Relaxed structures: BaSn5

The amount of Ge in BaSn5 was varied, by putting it in place of one Sn atom (4-fold site) in cells of 36, 18 and 6 atoms. In each cell the atoms and the lattice relaxed.

BaSn5 (P6/mmm), relaxed in PBEsol (Quantum ESPRESSO):
{"group": "P6/mmm", "cell": {"a": 5.345, "c": 7.062}, "sites": [["Ba", "1b", 0, 0, 0.5], ["Sn", "1a", 0, 0, 0], ["Sn", "4h", "1/3", "2/3", 0.2119]]}

BaSn5 (P6/mmm), relaxed in AM05 (VASP):
{"group": "P6/mmm", "cell": {"a": 5.333, "c": 7.068}, "sites": [["Ba", "1b", 0, 0, 0.5], ["Sn", "1a", 0, 0, 0], ["Sn", "4h", "1/3", "2/3", 0.2114]]}

BaSn5 (P6/mmm), relaxed in r2SCAN (VASP):
{"group": "P6/mmm", "cell": {"a": 5.397, "c": 7.238}, "sites": [["Ba", "1b", 0, 0, 0.5], ["Sn", "1a", 0, 0, 0], ["Sn", "4h", "1/3", "2/3", 0.2057]]}

BaSn5 (P6/mmm), relaxed in PBE (CP2K):
{"group": "P6/mmm", "cell": {"a": 5.513, "c": 7.273}, "sites": [["Ba", "1b", 0, 0, 0.5], ["Sn", "1a", 0, 0, 0], ["Sn", "4h", "1/3", "2/3", 0.2085]]}

Ge substituting for Sn (4-fold site) in BaSn5 (P6/mmm), 3.33% Ge, relaxed in PBEsol (Quantum ESPRESSO):
{"group": "P31m", "cell": {"a": 9.254, "c": 14.02}, "sites": [["Ba", "3c", 0, 0.3307, 0.7497], ["Ba", "3c", 0, 0.331, 0.2507], ["Ge", "1a", 0, 0, 0.3987], ["Sn", "1a", 0, 0, 0.1042], ["Sn", "1a", 0, 0, 0.5966], ["Sn", "1a", 0, 0, 0.8951], ["Sn", "2b", "1/3", "2/3", 0.1053], ["Sn", "2b", "1/3", "2/3", 0.3949], ["Sn", "2b", "1/3", "2/3", 0.6052], ["Sn", "2b", "1/3", "2/3", 0.8949], ["Sn", "3c", 0, 0.3326, 0.4989], ["Sn", "3c", 0, 0.3327, 0.0001], ["Sn", "3c", 0, 0.6657, 0.6061], ["Sn", "3c", 0, 0.6658, 0.1053], ["Sn", "3c", 0, 0.6659, 0.895], ["Sn", "3c", 0, 0.6778, 0.396]]}

Ge substituting for Sn (4-fold site) in BaSn5 (P6/mmm), 3.33% Ge, relaxed in PBE (CP2K):
{"group": "P31m", "cell": {"a": 9.523, "c": 14.463}, "sites": [["Ba", "3c", 0, 0.3297, 0.2507], ["Ba", "3c", 0, 0.3306, 0.7497], ["Ge", "1a", 0, 0, 0.3994], ["Sn", "1a", 0, 0, 0.1032], ["Sn", "1a", 0, 0, 0.5953], ["Sn", "1a", 0, 0, 0.8963], ["Sn", "2b", "1/3", "2/3", 0.1042], ["Sn", "2b", "1/3", "2/3", 0.3957], ["Sn", "2b", "1/3", "2/3", 0.6037], ["Sn", "2b", "1/3", "2/3", 0.8961], ["Sn", "3c", 0, 0.3321, 0.0002], ["Sn", "3c", 0, 0.3323, 0.4988], ["Sn", "3c", 0, 0.6654, 0.1043], ["Sn", "3c", 0, 0.6657, 0.6049], ["Sn", "3c", 0, 0.6658, 0.8963], ["Sn", "3c", 0, 0.6777, 0.3972]]}

Ge substituting for Sn (4-fold site) in BaSn5 (P6/mmm), 6.67% Ge, relaxed in PBEsol (Quantum ESPRESSO):
18
Lattice="-2.662 -4.6108 7.0277 5.3241 0 7.0277 -2.662 4.6108 7.0277" pbc="T T T"
Ba -0.007 0.021 3.52
Sn -0.007 -0.005 7.013
Sn 2.662 1.537 8.357
Sn 0 -3.074 8.482
Sn -2.66 -1.534 8.529
Sn 2.664 -1.54 8.529
Sn -2.662 1.537 8.503
Sn -0.004 3.073 8.529
Ba 0.021 -0.004 10.547
Ge 0 -3.074 12.613
Sn -2.562 -1.591 12.609
Sn 2.565 -1.597 12.609
Sn -2.662 1.537 12.57
Sn 2.662 1.537 12.587
Sn -0.003 3.188 12.609
Sn -5.316 -0.004 14.041
Sn 0 0.009 14.041
Ba -0.014 -0.016 17.575

Ge substituting for Sn (4-fold site) in BaSn5 (P6/mmm), 6.67% Ge, relaxed in PBE (CP2K):
18
Lattice="-2.7388 -4.7438 7.2586 5.4776 0 7.2586 -2.7388 4.7438 7.2586" pbc="T T T"
Ba 0.003 0.026 3.636
Sn -0.011 -0.005 7.243
Sn 2.739 1.581 8.61
Sn 0 -3.163 8.735
Sn -2.742 -1.577 8.795
Sn 2.744 -1.581 8.795
Sn -2.739 1.581 8.758
Sn -0.002 3.158 8.795
Ba 0.021 -0.016 10.894
Ge 0 -3.163 13.039
Sn -2.633 -1.638 13.048
Sn 2.637 -1.644 13.048
Sn -2.739 1.581 12.995
Sn 2.739 1.581 13.014
Sn -0.004 3.283 13.048
Sn -5.468 -0.007 14.502
Sn 0.001 0.012 14.502
Ba -0.024 -0.011 18.153

Ge substituting for Sn (4-fold site) in BaSn5 (P6/mmm), 20% Ge, relaxed in PBEsol (Quantum ESPRESSO):
6
Lattice="5.2336 0 0 -2.6168 4.5324 0 0 0 7.0465" pbc="T T T"
Sn 2.617 1.511 1.356
Sn 0 3.022 1.551
Ba 0 0 3.554
Ge 2.617 1.511 5.601
Sn 0 3.022 5.586
Sn 0 0 7.015

Ge substituting for Sn (4-fold site) in BaSn5 (P6/mmm), 20% Ge, relaxed in AM05 (VASP):
6
Lattice="5.2219 0 0 -2.6109 4.5223 0 0 0 7.0506" pbc="T T T"
Sn 2.611 1.507 1.349
Sn 0 3.015 1.55
Ba 0 0 3.556
Ge 2.611 1.507 5.606
Sn 0 3.015 5.597
Sn 0 0 7.019

Ge substituting for Sn (4-fold site) in BaSn5 (P6/mmm), 20% Ge, relaxed in r2SCAN (VASP):
6
Lattice="5.2872 0 0 -2.6436 4.5788 0 0 0 7.2021" pbc="T T T"
Sn 2.644 1.526 1.335
Sn 0 3.053 1.548
Ba 0 0 3.637
Ge 2.644 1.526 5.754
Sn 0 3.053 5.765
Sn 0 0 7.168

Ge substituting for Sn (4-fold site) in BaSn5 (P6/mmm), 20% Ge, relaxed in PBE (CP2K):
6
Lattice="5.4043 0 0 -2.7021 4.6802 0 0 0 7.25" pbc="T T T"
Sn 2.702 1.56 1.377
Sn 0 3.12 1.569
Ba 0 0 3.655
Ge 2.702 1.56 5.785
Sn 0 3.12 5.776
Sn 0 0 7.213
